Relaxed structures: Ti3Nb3GeSi2

In Ti3Nb3GeSi2, a fraction x of the Nb atoms was replaced by Ta. Every composition used one cell of 9 atoms with 3 of these sites, and the atoms and the lattice relaxed.

Ti3Nb3GeSi2 (P-62m), relaxed in PBEsol (our DFT code):
{"group": "P-62m", "cell": {"a": 6.809, "c": 3.525}, "sites": [["Ge", "1b", 0, 0, 0.5], ["Nb", "3g", 0, 0.4169, 0.5], ["Si", "2c", "1/3", "2/3", 0], ["Ti", "3f", 0, 0.7416, 0]]}

Ti3Nb3GeSi2 (P-62m), relaxed in vdW-DF2 (VASP):
{"group": "P-62m", "cell": {"a": 6.983, "c": 3.626}, "sites": [["Ge", "1b", 0, 0, 0.5], ["Nb", "3g", 0, 0.4188, 0.5], ["Si", "2c", "1/3", "2/3", 0], ["Ti", "3f", 0, 0.7401, 0]]}

Ti3Nb3GeSi2 (P-62m), relaxed in HISS+SOC (our DFT code):
{"group": "P-62m", "cell": {"a": 6.783, "c": 3.554}, "sites": [["Ge", "1b", 0, 0, 0.5], ["Nb", "3g", 0, 0.4182, 0.5], ["Si", "2c", "1/3", "2/3", 0], ["Ti", "3f", 0, 0.7432, 0]]}

Ti3Nb3GeSi2 (P-62m), relaxed in HSE06 (our DFT code):
{"group": "P-62m", "cell": {"a": 6.808, "c": 3.56}, "sites": [["Ge", "1b", 0, 0, 0.5], ["Nb", "3g", 0, 0.4181, 0.5], ["Si", "2c", "1/3", "2/3", 0], ["Ti", "3f", 0, 0.7427, 0]]}

Ti3TaNb2GeSi2 (Amm2), relaxed in PBEsol (our DFT code):
{"group": "Amm2", "cell": {"a": 3.522, "b": 11.766, "c": 6.81}, "sites": [["Ge", "2b", 0.5, 0, 0.9994], ["Nb", "4e", 0.5, 0.2087, 0.209], ["Si", "4d", 0, 0.1661, 0.5001], ["Ta", "2b", 0.5, 0, 0.5845], ["Ti", "2a", 0, 0, 0.2571], ["Ti", "4d", 0, 0.1293, 0.8704]]}

Ti3TaNb2GeSi2 (Amm2), relaxed in vdW-DF2 (VASP):
{"group": "Amm2", "cell": {"a": 3.622, "b": 12.063, "c": 6.989}, "sites": [["Ge", "2b", 0.5, 0, 0.9999], ["Nb", "4e", 0.5, 0.2097, 0.2099], ["Si", "4d", 0, 0.1661, 0.5001], ["Ta", "2b", 0.5, 0, 0.5825], ["Ti", "2a", 0, 0, 0.2589], ["Ti", "4d", 0, 0.1299, 0.8694]]}

Ti3TaNb2GeSi2 (Amm2), relaxed in HISS+SOC (our DFT code):
{"group": "Amm2", "cell": {"a": 3.553, "b": 11.715, "c": 6.786}, "sites": [["Ge", "2b", 0.5, 0, 0.9992], ["Nb", "4e", 0.5, 0.2092, 0.2097], ["Si", "4d", 0, 0.166, 0.5001], ["Ta", "2b", 0.5, 0, 0.5833], ["Ti", "2a", 0, 0, 0.2553], ["Ti", "4d", 0, 0.1285, 0.8713]]}

Ti3TaNb2GeSi2 (Amm2), relaxed in HSE06 (our DFT code):
{"group": "Amm2", "cell": {"a": 3.558, "b": 11.765, "c": 6.811}, "sites": [["Ge", "2b", 0.5, 0, 0.9994], ["Nb", "4e", 0.5, 0.2092, 0.2096], ["Si", "4d", 0, 0.1662, 0.5001], ["Ta", "2b", 0.5, 0, 0.5832], ["Ti", "2a", 0, 0, 0.2559], ["Ti", "4d", 0, 0.1287, 0.8711]]}

Ti3Ta2NbGeSi2 (Amm2), relaxed in PBEsol (our DFT code):
{"group": "Amm2", "cell": {"a": 3.521, "b": 11.783, "c": 6.783}, "sites": [["Ge", "2b", 0.5, 0, 0.9996], ["Nb", "2b", 0.5, 0, 0.418], ["Si", "4d", 0, 0.1671, 0.5001], ["Ta", "4e", 0.5, 0.2081, 0.7922], ["Ti", "2a", 0, 0, 0.7411], ["Ti", "4d", 0, 0.1288, 0.1284]]}

Ti3Ta2NbGeSi2 (Amm2), relaxed in vdW-DF2 (VASP):
{"group": "Amm2", "cell": {"a": 3.619, "b": 12.092, "c": 6.955}, "sites": [["Ge", "2b", 0.5, 0, 0.0001], ["Nb", "2b", 0.5, 0, 0.42], ["Si", "4d", 0, 0.1671, 0.5], ["Ta", "4e", 0.5, 0.2091, 0.7911], ["Ti", "2a", 0, 0, 0.7398], ["Ti", "4d", 0, 0.1298, 0.1289]]}

Ti3Ta2NbGeSi2 (Amm2), relaxed in HISS+SOC (our DFT code):
{"group": "Amm2", "cell": {"a": 3.554, "b": 11.739, "c": 6.754}, "sites": [["Ge", "2b", 0.5, 0, 0.9993], ["Nb", "2b", 0.5, 0, 0.419], ["Si", "4d", 0, 0.1673, 0.5001], ["Ta", "4e", 0.5, 0.2087, 0.7918], ["Ti", "2a", 0, 0, 0.7427], ["Ti", "4d", 0, 0.1278, 0.1277]]}

Ti3Ta3GeSi2 (P-62m), relaxed in PBEsol (our DFT code):
{"group": "P-62m", "cell": {"a": 6.783, "c": 3.521}, "sites": [["Ge", "1b", 0, 0, 0.5], ["Si", "2c", "1/3", "2/3", 0], ["Ta", "3g", 0, 0.4166, 0.5], ["Ti", "3f", 0, 0.7424, 0]]}

Ti3Ta3GeSi2 (P-62m), relaxed in vdW-DF2 (VASP):
{"group": "P-62m", "cell": {"a": 6.958, "c": 3.618}, "sites": [["Ge", "1b", 0, 0, 0.5], ["Si", "2c", "1/3", "2/3", 0], ["Ta", "3g", 0, 0.4186, 0.5], ["Ti", "3f", 0, 0.7409, 0]]}

Ti3Ta3GeSi2 (P-62m), relaxed in HISS+SOC (our DFT code):
{"group": "P-62m", "cell": {"a": 6.756, "c": 3.556}, "sites": [["Ge", "1b", 0, 0, 0.5], ["Si", "2c", "1/3", "2/3", 0], ["Ta", "3g", 0, 0.4175, 0.5], ["Ti", "3f", 0, 0.7443, 0]]}

Ti3Ta3GeSi2 (P-62m), relaxed in HSE06 (our DFT code):
{"group": "P-62m", "cell": {"a": 6.789, "c": 3.556}, "sites": [["Ge", "1b", 0, 0, 0.5], ["Si", "2c", "1/3", "2/3", 0], ["Ta", "3g", 0, 0.4177, 0.5], ["Ti", "3f", 0, 0.7437, 0]]}
